Relaxed structures: Mg3Rh2PdIn3

One point defect at a time was put into Mg3Rh2PdIn3: In vacancy; Mg-on-In antisite; Pd-on-In antisite. The perfect cell has 27 atoms. Its lattice was held, and the atoms relaxed.

Mg3Rh2PdIn3 (P-62m), relaxed in PBEsol:
{"group": "P-62m", "cell": {"a": 7.585, "c": 3.144}, "sites": [["In", "3g", 0, 0.617, 0.5], ["Mg", "3f", 0, 0.281, 0], ["Pd", "1b", 0, 0, 0.5], ["Rh", "2c", "1/3", "2/3", 0]]}

A neutral In vacancy in Mg3Rh2PdIn3 (P-62m), 27-atom cell, relaxed in r2SCAN:
{"group": "Amm2", "cell": {"a": 9.518, "b": 13.176, "c": 7.607}, "sites": [["In", "4c", 0.3304, 0, 0.3863], ["In", "4d", 0, 0.1948, 0.8094], ["In", "8f", 0.3335, 0.1923, 0.8083], ["Mg", "2b", 0.5, 0, 0.7219], ["Mg", "4c", 0.1598, 0, 0.6926], ["Mg", "4e", 0.5, 0.1354, 0.1373], ["Mg", "8f", 0.1592, 0.1326, 0.1551], ["Pd", "2a", 0, 0, 0.9739], ["Pd", "4c", 0.3222, 0, 0.9953], ["Rh", "4e", 0.5, 0.1671, 0.4994], ["Rh", "8f", 0.1733, 0.1757, 0.5067]]}

A neutral In vacancy in Mg3Rh2PdIn3 (P-62m), 27-atom cell, relaxed in PBEsol:
{"group": "Amm2", "cell": {"a": 9.433, "b": 13.138, "c": 7.585}, "sites": [["In", "4c", 0.3302, 0, 0.6145], ["In", "4d", 0, 0.1943, 0.19], ["In", "8f", 0.3333, 0.192, 0.1912], ["Mg", "2b", 0.5, 0, 0.2794], ["Mg", "4c", 0.1592, 0, 0.3088], ["Mg", "4e", 0.5, 0.1363, 0.8622], ["Mg", "8f", 0.1591, 0.1327, 0.8442], ["Pd", "2a", 0, 0, 0.0262], ["Pd", "4c", 0.3225, 0, 0.0055], ["Rh", "4e", 0.5, 0.1668, 0.5006], ["Rh", "8f", 0.1726, 0.1758, 0.4931]]}

A neutral Mg-on-In antisite in Mg3Rh2PdIn3 (P-62m), 27-atom cell, relaxed in r2SCAN:
{"group": "Amm2", "cell": {"a": 9.518, "b": 13.176, "c": 7.607}, "sites": [["In", "4c", 0.3301, 0, 0.385], ["In", "4d", 0, 0.1935, 0.8059], ["In", "8f", 0.3335, 0.1919, 0.808], ["Mg", "2a", 0, 0, 0.3885], ["Mg", "2b", 0.5, 0, 0.7204], ["Mg", "4c", 0.1678, 0, 0.7197], ["Mg", "4e", 0.5, 0.1396, 0.141], ["Mg", "8f", 0.1658, 0.1398, 0.1397], ["Pd", "2a", 0, 0, 0.9976], ["Pd", "4c", 0.3329, 0, 0.001], ["Rh", "4e", 0.5, 0.1664, 0.5002], ["Rh", "8f", 0.1667, 0.1671, 0.4993]]}

A neutral Mg-on-In antisite in Mg3Rh2PdIn3 (P-62m), 27-atom cell, relaxed in PBEsol:
{"group": "Amm2", "cell": {"a": 9.433, "b": 13.138, "c": 7.585}, "sites": [["In", "4c", 0.3302, 0, 0.6156], ["In", "4d", 0, 0.1929, 0.1935], ["In", "8f", 0.3335, 0.1915, 0.1916], ["Mg", "2a", 0, 0, 0.6128], ["Mg", "2b", 0.5, 0, 0.2805], ["Mg", "4c", 0.1679, 0, 0.2816], ["Mg", "4e", 0.5, 0.1401, 0.8586], ["Mg", "8f", 0.1658, 0.1403, 0.8598], ["Pd", "2a", 0, 0, 0.0026], ["Pd", "4c", 0.3328, 0, 0.9989], ["Rh", "4e", 0.5, 0.1664, 0.4999], ["Rh", "8f", 0.1667, 0.1672, 0.5006]]}

A neutral Pd-on-In antisite in Mg3Rh2PdIn3 (P-62m), 27-atom cell, relaxed in r2SCAN:
{"group": "Amm2", "cell": {"a": 9.518, "b": 13.176, "c": 7.607}, "sites": [["In", "4c", 0.3254, 0, 0.3852], ["In", "4d", 0, 0.1932, 0.8113], ["In", "8f", 0.3326, 0.1932, 0.8074], ["Mg", "2b", 0.5, 0, 0.7192], ["Mg", "4c", 0.1571, 0, 0.6967], ["Mg", "4e", 0.5, 0.1348, 0.1366], ["Mg", "8f", 0.1582, 0.1325, 0.1556], ["Pd", "2a", 0, 0, 0.3785], ["Pd", "2a", 0, 0, 0.9815], ["Pd", "4c", 0.3231, 0, 0.9924], ["Rh", "4e", 0.5, 0.166, 0.497], ["Rh", "8f", 0.1685, 0.175, 0.5076]]}

A neutral Pd-on-In antisite in Mg3Rh2PdIn3 (P-62m), 27-atom cell, relaxed in PBEsol:
{"group": "Amm2", "cell": {"a": 9.433, "b": 13.138, "c": 7.585}, "sites": [["In", "4c", 0.3247, 0, 0.6155], ["In", "4d", 0, 0.1926, 0.1885], ["In", "8f", 0.3324, 0.1928, 0.1922], ["Mg", "2b", 0.5, 0, 0.2821], ["Mg", "4c", 0.1574, 0, 0.3025], ["Mg", "4e", 0.5, 0.1359, 0.8625], ["Mg", "8f", 0.1586, 0.1334, 0.845], ["Pd", "2a", 0, 0, 0.0168], ["Pd", "2a", 0, 0, 0.6208], ["Pd", "4c", 0.324, 0, 0.0075], ["Rh", "4e", 0.5, 0.1658, 0.5028], ["Rh", "8f", 0.1674, 0.1742, 0.4932]]}
